Relaxed structures: Ga3AlAsSb3

In Ga3AlAsSb3, one Sb atom in 12 (site 2 of 3) was replaced by Ge or Te. All runs used one cell of 32 atoms, in which the atoms and the lattice relaxed.

Ga3AlAsSb3 (P1), relaxed in HSE06:
32
Lattice="7.0745 -6.4038 0.0003 5.7883 2.1343 7.2845 -8.3576 -2.1315 7.2811" pbc="T T T"
Ga 7.027 -6.404 0.107
Ga 3.355 -2.134 1.834
As 5.792 -6.403 2.28
Ga 6.384 -4.269 3.531
Ga -0.69 -2.134 3.53
Sb 1.916 -6.402 4.041
Sb 8.989 -4.269 4.043
Sb 1.915 -2.134 4.042
Al 2.532 -4.268 5.456
Al -4.542 -2.133 5.455
Al 2.531 0 5.457
Sb 5.145 -4.268 5.921
Sb -1.929 -2.133 5.92
Sb 5.144 0 5.922
Ga 5.742 -6.403 7.39
Ga -1.331 -4.267 7.389
Ga 5.742 -2.134 7.391
Sb 1.3 -4.267 7.783
Sb -5.773 -2.131 7.782
Sb 8.373 -2.134 7.784
Sb 1.3 0.002 7.783
Ga 2.071 -6.401 9.116
Ga 9.144 -4.268 9.118
Ga 2.07 -2.133 9.116
As 4.507 -6.402 9.562
As -2.567 -4.266 9.561
As 4.506 -2.133 9.563
Ga 5.099 -4.268 10.814
Ga -1.975 -2.132 10.813
Sb 0.631 -2.132 11.325
Al 1.247 -4.267 12.739
Sb 3.86 -4.267 13.204

Ge substituting for Sb (site 2 of 3) in Ga3AlAsSb3 (P1), 1 in 12, relaxed in r2SCAN:
32
Lattice="7.062 -6.3519 0.0076 5.7861 2.1176 7.2433 -8.3334 -2.1121 7.2224" pbc="T T T"
Ga -0.047 -0.01 0.134
Ga 3.363 -2.126 1.836
As 5.789 -6.337 2.304
Ga -0.685 -2.134 3.493
Ga 6.286 -4.236 3.686
Sb 1.915 -6.321 4.015
Sb 8.932 -4.233 4.019
Sb 1.913 -2.135 4.028
Al 2.699 -4.232 5.445
Al -4.508 -2.107 5.405
Al 2.555 0.006 5.426
Ge 5.124 -4.232 5.884
Sb -1.905 -2.09 5.884
Sb 5.159 -0.024 5.897
Ga 5.703 -6.198 7.249
Ga 5.708 -2.27 7.252
Ga -1.314 -4.222 7.361
Sb 1.314 -4.229 7.706
Sb -5.756 -2.109 7.728
Sb 8.331 -2.126 7.744
Sb 1.266 0.006 7.724
Ga 2.089 -6.334 9.075
Ga 9.162 -4.245 9.069
Ga 2.089 -2.114 9.054
As 4.519 -6.332 9.467
As -2.552 -4.249 9.52
As 4.516 -2.121 9.462
Ga 5.101 -4.224 10.732
Ga -1.975 -2.101 10.72
Sb 0.626 -2.115 11.238
Al 1.271 -4.24 12.666
Sb 3.879 -4.228 13.123

Ge substituting for Sb (site 2 of 3) in Ga3AlAsSb3 (P1), 1 in 12, relaxed in PBEsol:
32
Lattice="7.0401 -6.3347 0.0074 5.768 2.112 7.2251 -8.2992 -2.0969 7.1949" pbc="T T T"
Ga -0.048 -0.01 0.133
Ga 3.354 -2.121 1.83
As 5.775 -6.315 2.299
Ga -0.683 -2.123 3.481
Ga 6.266 -4.225 3.671
Sb 1.911 -6.294 3.997
Sb 8.902 -4.221 4.004
Sb 1.906 -2.125 4.014
Al 2.695 -4.216 5.426
Al -4.489 -2.094 5.383
Al 2.55 0.009 5.411
Ge 5.118 -4.216 5.867
Sb -1.89 -2.077 5.867
Sb 5.149 -0.023 5.885
Ga 5.688 -6.179 7.227
Ga 5.69 -2.26 7.233
Ga -1.307 -4.204 7.334
Sb 1.313 -4.212 7.68
Sb -5.732 -2.095 7.702
Sb 8.302 -2.118 7.729
Sb 1.261 0.008 7.704
Ga 2.092 -6.311 9.042
Ga 9.137 -4.234 9.04
Ga 2.088 -2.106 9.024
As 4.515 -6.309 9.438
As 4.509 -2.108 9.436
As -2.533 -4.23 9.492
Ga 5.088 -4.207 10.697
Ga -1.963 -2.089 10.685
Sb 0.629 -2.102 11.201
Al 1.273 -4.221 12.626
Sb 3.878 -4.208 13.082

Ge substituting for Sb (site 2 of 3) in Ga3AlAsSb3 (P1), 1 in 12, relaxed in HSE06:
32
Lattice="7.0586 -6.376 0.0061 5.7786 2.1221 7.2512 -8.3253 -2.1138 7.2316" pbc="T T T"
Ga -0.049 -0.008 0.126
Ga 3.356 -2.13 1.833
As 5.79 -6.363 2.305
Ga -0.686 -2.138 3.5
Ga 6.282 -4.252 3.682
Sb 1.921 -6.345 4.027
Sb 8.932 -4.253 4.03
Sb 1.916 -2.143 4.039
Al 2.692 -4.246 5.446
Al -4.506 -2.112 5.408
Al 2.548 0.006 5.428
Ge 5.126 -4.249 5.894
Sb -1.903 -2.099 5.894
Sb 5.151 -0.025 5.906
Ga 5.697 -6.227 7.255
Ga 5.698 -2.27 7.258
Ga -1.314 -4.233 7.361
Sb 1.318 -4.243 7.713
Sb -5.747 -2.112 7.735
Sb 1.269 0.004 7.733
Sb 8.328 -2.134 7.752
Ga 2.085 -6.352 9.079
Ga 9.149 -4.26 9.072
Ga 2.082 -2.119 9.061
As 4.521 -6.358 9.482
As -2.544 -4.261 9.532
As 4.516 -2.13 9.479
Ga 5.096 -4.24 10.746
Ga -1.975 -2.107 10.736
Sb 0.629 -2.123 11.26
Al 1.266 -4.252 12.677
Sb 3.874 -4.244 13.139

Te substituting for Sb (site 2 of 3) in Ga3AlAsSb3 (P1), 1 in 12, relaxed in r2SCAN:
32
Lattice="7.0767 -6.4337 0.0272 5.7838 2.1066 7.3004 -8.3644 -2.1767 7.3289" pbc="T T T"
Ga 7.022 -6.427 0.133
Ga 3.353 -2.154 1.837
As 5.79 -6.47 2.306
Ga 6.41 -4.286 3.418
Ga -0.691 -2.155 3.544
Sb 1.923 -6.459 4.093
Sb 8.985 -4.312 4.084
Sb 1.928 -2.17 4.062
Al 2.505 -4.309 5.498
Al -4.551 -2.168 5.497
Al 2.517 -0.026 5.477
Sb -1.931 -2.182 5.94
Sb 5.135 -0.031 5.932
Te 5.165 -4.325 5.969
Ga -1.331 -4.311 7.428
Ga 5.747 -2.083 7.501
Ga -1.337 -0.112 7.498
Sb 1.308 -4.336 7.849
Sb -5.785 -2.19 7.832
Sb 8.383 -2.208 7.819
Sb 1.302 -0.045 7.821
Ga 2.058 -6.486 9.191
Ga 9.142 -4.339 9.181
Ga 2.059 -2.188 9.175
As -2.578 -4.31 9.599
As 4.488 -2.205 9.635
As 4.485 -6.477 9.665
Ga 5.085 -4.327 10.885
Ga -1.994 -2.184 10.857
Sb 0.613 -2.199 11.382
Al 1.242 -4.336 12.805
Sb 3.857 -4.36 13.283

Te substituting for Sb (site 2 of 3) in Ga3AlAsSb3 (P1), 1 in 12, relaxed in PBEsol:
32
Lattice="7.0577 -6.4121 0.0281 5.7668 2.097 7.2732 -8.3405 -2.1689 7.3027" pbc="T T T"
Ga 7.002 -6.404 0.137
Ga 3.344 -2.15 1.827
As 5.775 -6.451 2.304
Ga 6.391 -4.275 3.414
Ga -0.687 -2.15 3.532
Sb 1.922 -2.164 4.043
Sb 1.918 -6.438 4.076
Sb 8.96 -4.299 4.068
Al 2.501 -4.295 5.481
Al -4.539 -2.161 5.479
Al 2.51 -0.027 5.458
Te 5.158 -4.309 5.945
Sb -1.924 -2.178 5.918
Sb 5.124 -0.03 5.907
Ga -1.326 -4.298 7.406
Ga 5.729 -2.079 7.47
Ga -1.336 -0.108 7.464
Sb 1.302 -4.323 7.824
Sb -5.773 -2.183 7.807
Sb 8.356 -2.206 7.791
Sb 1.293 -0.047 7.794
Ga 9.118 -4.328 9.147
Ga 2.053 -2.181 9.141
Ga 2.054 -6.465 9.159
As 4.474 -6.453 9.631
As -2.571 -4.298 9.57
As 4.475 -2.199 9.602
Ga 5.071 -4.312 10.845
Ga -1.99 -2.175 10.814
Sb 0.608 -2.193 11.337
Al 1.241 -4.321 12.759
Sb 3.851 -4.347 13.235

Te substituting for Sb (site 2 of 3) in Ga3AlAsSb3 (P1), 1 in 12, relaxed in HSE06:
32
Lattice="7.0588 -6.4504 -0.0047 5.7585 2.1368 7.3251 -8.352 -2.1554 7.3577" pbc="T T T"
Ga 7.001 -6.451 0.096
Ga 3.342 -2.151 1.83
As 5.783 -6.479 2.283
Ga 6.373 -4.299 3.42
Ga -0.703 -2.155 3.555
Sb 1.918 -6.458 4.084
Sb 8.957 -4.308 4.071
Sb 1.921 -2.159 4.067
Al 2.488 -4.305 5.498
Al -4.547 -2.158 5.512
Al 2.503 -0.011 5.488
Sb 5.117 -0.011 5.947
Te 5.143 -4.311 5.973
Sb -1.931 -2.159 5.956
Ga -1.342 -4.301 7.436
Ga 5.716 -2.074 7.51
Ga -1.348 -0.09 7.524
Sb 8.356 -2.178 7.821
Sb 1.293 -0.006 7.839
Sb 1.298 -4.31 7.855
Sb -5.775 -2.159 7.854
Ga 2.038 -6.467 9.197
Ga 9.105 -4.317 9.183
Ga 2.037 -2.158 9.195
As -2.572 -4.287 9.621
As 4.47 -6.454 9.672
As 4.472 -2.172 9.658
Ga 5.049 -4.307 10.907
Ga -2.014 -2.162 10.895
Sb 0.599 -2.162 11.414
Al 1.22 -4.306 12.828
Sb 3.831 -4.321 13.308
